Relaxed structures: MnCo2Ge

In MnCo2Ge, one Mn atom in 8 was replaced by Ti or Mo. All runs used one cell of 32 atoms, in which the atoms and the lattice relaxed.

Ti substituting for Mn in MnCo2Ge (Fm-3m), 1 in 8, spin-polarized, relaxed in r2SCAN:
{"group": "Fm-3m", "cell": {"a": 11.403}, "sites": [["Co", "32f", 0.1248, 0.1248, 0.1248], ["Co", "32f", 0.1253, 0.1253, 0.3747], ["Ge", "8c", 0.25, 0.25, 0.25], ["Ge", "24e", 0, 0, 0.2518], ["Mn", "4b", 0, 0, 0.5], ["Mn", "24d", 0, 0.25, 0.25], ["Ti", "4a", 0, 0, 0]]}

Ti substituting for Mn in MnCo2Ge (Fm-3m), 1 in 8, spin-polarized, relaxed in PBEsol:
{"group": "Fm-3m", "cell": {"a": 11.338}, "sites": [["Co", "32f", 0.1251, 0.1251, 0.1251], ["Co", "32f", 0.1252, 0.1252, 0.3748], ["Ge", "8c", 0.25, 0.25, 0.25], ["Ge", "24e", 0, 0, 0.2517], ["Mn", "4b", 0, 0, 0.5], ["Mn", "24d", 0, 0.25, 0.25], ["Ti", "4a", 0, 0, 0]]}

Mo substituting for Mn in MnCo2Ge (Fm-3m), 1 in 8, spin-polarized, relaxed in r2SCAN:
{"group": "Fm-3m", "cell": {"a": 11.435}, "sites": [["Co", "32f", 0.1245, 0.1245, 0.1245], ["Co", "32f", 0.1253, 0.1253, 0.3747], ["Ge", "8c", 0.25, 0.25, 0.25], ["Ge", "24e", 0, 0, 0.2537], ["Mn", "4b", 0, 0, 0.5], ["Mn", "24d", 0, 0.25, 0.25], ["Mo", "4a", 0, 0, 0]]}

Mo substituting for Mn in MnCo2Ge (Fm-3m), 1 in 8, spin-polarized, relaxed in PBEsol:
{"group": "Fm-3m", "cell": {"a": 11.366}, "sites": [["Co", "32f", 0.1251, 0.1251, 0.3749], ["Co", "32f", 0.1254, 0.1254, 0.1254], ["Ge", "8c", 0.25, 0.25, 0.25], ["Ge", "24e", 0, 0, 0.2527], ["Mn", "4b", 0, 0, 0.5], ["Mn", "24d", 0, 0.25, 0.25], ["Mo", "4a", 0, 0, 0]]}
